Computed properties of C3H3FN2O3 (P21/m)

C3H3FN2O3 was modelled from C3H3BrN2O3 (P21) by replacing Br by F.

How was it computed?
Structure relaxed by r2SCAN+D3(BJ) in our DFT code. Also run on that structure: the hybrid HSE06+D3(BJ) (VASP). Relaxed separately: rVV10 (our DFT code).

Computing times, on virtual CPUs of a shared AMD EPYC server
Method | k-points | One run
r2SCAN+D3(BJ) (our DFT code) | 3×3×3 | 26 s on 1 CPU
rVV10 (our DFT code) | 3×3×3 | 27 s on 1 CPU
r2SCAN+D4 (VASP) | 3×3×3 | not given
HSE12+SOC (our DFT code) | 3×3×3 | 5.3 min on 4 CPUs
HSE06+D3(BJ) (VASP) | 3×3×3 | not given
One run is the wall time to compute the 24-atom cell from scratch, at fixed geometry with those k-points, plus any analysis of its bands, orbitals and charges, which differs between methods. Semilocal runs correct the energies, forces and stresses of HSE12+SOC (our DFT code) and HSE06+D3(BJ) (VASP) for a coarse k-mesh, and a single run's time leaves them out.

The formation energy's elemental references include diamond-cubic C. The HSE06+D3(BJ) k-mesh is coarse, which can put its gap about 0.05 eV off.

Where are the atoms?
Monoclinic, P21/m (No. 11), with a = 6.412 Å, b = 5.967 Å, c = 6.653 Å, β = 97.5°
H 2e (0.142, 1/4, 0.214), 4f (0.917, 0.100, 0.271)
C 2e (0.398, 3/4, 0.269), 2e (0.972, 1/4, 0.202), 2e (0.303, 3/4, 0.065)
N 2e (0.553, 1/4, 0.059), 2e (0.396, 1/4, 0.728)
O 2e (0.099, 3/4, 0.014), 2e (0.640, 3/4, 0.063), 2e (0.246, 1/4, 0.595)
F 2e (0.313, 3/4, 0.437)

What does the calculation predict?
Property | Method and value
Band gap (eV) | r2SCAN+D3(BJ) gives 3.74, HSE06+D3(BJ) gives 4.72, rVV10 gives 3.21
Formation energy (eV/atom) | r2SCAN+D3(BJ) gives −0.257, rVV10 gives −0.274
Volume per atom (Å³) | r2SCAN+D3(BJ) gives 10.52, rVV10 gives 10.57
Bulk modulus (GPa) | r2SCAN+D3(BJ) gives 10, rVV10 gives 12
Shear modulus (GPa) | r2SCAN+D3(BJ) gives 4, rVV10 gives 4

In r2SCAN+D3(BJ) the gap is direct; the valence edge is mainly O p and N p; the conduction edge is mainly N p, O p and C p.

What is known of its stability?
At 0 K, rVV10 finds no imaginary vibration at the zone centre.